Relaxed structures from a DFT study of interstitial Zn in MoSe2 (P63/mmc)

They can include metastable forms and reference structures, such as a clean host or a free molecule. Learned potentials proposed many of the starting structures, and made any amorphous part.

A periodic cell (Mo18Se36Zn, charge +1, net moment 1 μB), relaxed in DD-RSH-CAM:
55
Lattice="9.916 0 0 4.958 8.5875 0 0 0 13.0926" pbc="T T T"
Se 1.665 0.966 1.729
Se 4.961 0.964 1.699
Se 8.255 0.965 1.727
Se 3.313 3.821 1.7
Se 6.605 3.819 1.702
Se 9.916 3.823 1.699
Se 4.958 6.674 1.725
Se 8.264 6.683 1.699
Se 11.568 6.684 1.701
Mo 3.323 1.92 3.349
Mo 9.914 1.918 3.349
Mo 8.256 4.769 3.336
Mo 11.57 4.767 3.334
Mo 6.616 7.631 3.35
Mo 9.91 7.64 3.335
Mo 6.591 1.917 3.353
Mo 4.955 4.755 3.355
Mo 13.211 7.632 3.35
Se 1.663 0.964 4.979
Se 4.96 0.955 4.987
Se 8.259 0.963 4.982
Se 3.306 3.822 4.987
Se 6.61 3.821 4.987
Se 9.917 3.829 4.975
Se 4.96 6.678 4.982
Se 8.271 6.679 4.976
Se 11.561 6.678 4.974
Se 3.313 1.909 8.111
Se 6.603 1.909 8.11
Se 9.914 1.909 8.104
Se 4.957 4.759 8.111
Se 8.263 4.767 8.099
Se 11.567 4.765 8.098
Se 6.615 7.625 8.104
Se 9.914 7.633 8.099
Se 13.211 7.623 8.108
Mo 1.662 0.956 9.735
Mo 8.258 0.957 9.736
Mo 9.919 3.832 9.732
Mo 4.96 6.669 9.737
Mo 8.282 6.67 9.733
Mo 11.55 6.667 9.737
Mo 4.964 0.948 9.751
Mo 3.303 3.821 9.752
Mo 6.617 3.818 9.751
Se 3.305 1.904 11.385
Se 6.61 1.905 11.387
Se 9.916 1.913 11.361
Se 4.958 4.764 11.387
Se 8.268 4.769 11.384
Se 11.56 4.766 11.386
Se 6.619 7.623 11.359
Se 9.912 7.623 11.387
Se 13.208 7.622 11.356
Zn 14.867 8.583 13.09

A periodic cell (Mo18Se36Zn), relaxed in DD-RSH-CAM:
55
Lattice="9.916 0 0 4.958 8.5875 0 0 0 13.0926" pbc="T T T"
Zn 14.869 8.585 -0.001
Se 1.683 0.975 1.728
Se 4.963 0.968 1.708
Se 8.241 0.968 1.727
Se 3.32 3.819 1.71
Se 6.597 3.815 1.715
Se 9.915 3.822 1.698
Se 4.953 6.663 1.721
Se 8.261 6.681 1.698
Se 11.565 6.681 1.703
Mo 9.916 1.915 3.346
Mo 8.257 4.769 3.338
Mo 11.571 4.762 3.337
Mo 6.614 7.636 3.346
Mo 9.907 7.641 3.339
Mo 3.33 1.924 3.371
Mo 6.593 1.92 3.375
Mo 4.958 4.758 3.379
Mo 13.214 7.635 3.351
Se 4.96 0.946 5.001
Se 1.657 0.963 4.981
Se 8.266 0.962 4.987
Se 3.302 3.827 5.003
Se 6.613 3.823 5.001
Se 9.915 3.825 4.973
Se 4.961 6.688 4.987
Se 8.266 6.677 4.976
Se 11.558 6.675 4.974
Se 3.316 1.913 8.112
Se 6.608 1.91 8.108
Se 9.913 1.899 8.099
Se 4.958 4.763 8.113
Se 8.26 4.764 8.085
Se 11.571 4.761 8.082
Se 6.606 7.626 8.101
Se 9.913 7.641 8.085
Se 13.217 7.625 8.105
Mo 4.968 0.947 9.746
Mo 1.66 0.953 9.735
Mo 8.26 0.952 9.74
Mo 3.302 3.826 9.749
Mo 6.617 3.819 9.748
Mo 9.916 3.829 9.707
Mo 4.957 6.672 9.741
Mo 8.281 6.667 9.711
Mo 11.543 6.663 9.715
Se 3.309 1.907 11.382
Se 6.612 1.907 11.387
Se 9.921 1.924 11.365
Se 4.959 4.765 11.389
Se 8.276 4.773 11.371
Se 11.553 4.769 11.377
Se 6.633 7.621 11.359
Se 9.911 7.62 11.378
Se 13.19 7.613 11.357
